Computed properties of Ag2ZnSiO4 (P-3m1)

The starting structure is that of CuGaO2 (P6_3/mmc), with Ga replaced by equal parts of Zn and Si and Cu replaced by Ag in one ordered arrangement.

PBE+D3(BJ): plane-wave DFT (VASP), gave the structure

Computing times, on virtual CPUs of a shared server
Method | k-points | One run
PBE+D3(BJ) (VASP) | 15×15×3 | 2.8 min on 1 CPU
One run is the wall time to compute the 8-atom cell from scratch, at fixed geometry with those k-points, plus any analysis of its bands, orbitals and charges, which differs between methods.

A machine-learned potential finds that this structure, once disturbed, distorts and gains at least 57 meV per atom. The density of states is a broadened average over interpolated bands, and can be 20% or more from the value at the Fermi level itself.

{"space_group": "P-3m1 (No. 164)", "abc_angstrom": [2.834, 2.834, 14.348], "angles": [90, 90, 120], "sites": [["O", "2d", 0.3333, 0.6667, 0.439], ["O", "2d", 0.3333, 0.6667, 0.0808], ["Si", "1b", 0, 0, 0.5], ["Zn", "1a", 0, 0, 0], ["Ag", "2d", 0.3333, 0.6667, 0.2287]]}

Formation energy (eV/atom): PBE+D3(BJ) gives −1.001
Volume per atom (Å³): PBE+D3(BJ) gives 12.47
Density of states at E_F (states/eV per atom): PBE+D3(BJ) gives 0.47

It has no band gap in PBE+D3(BJ).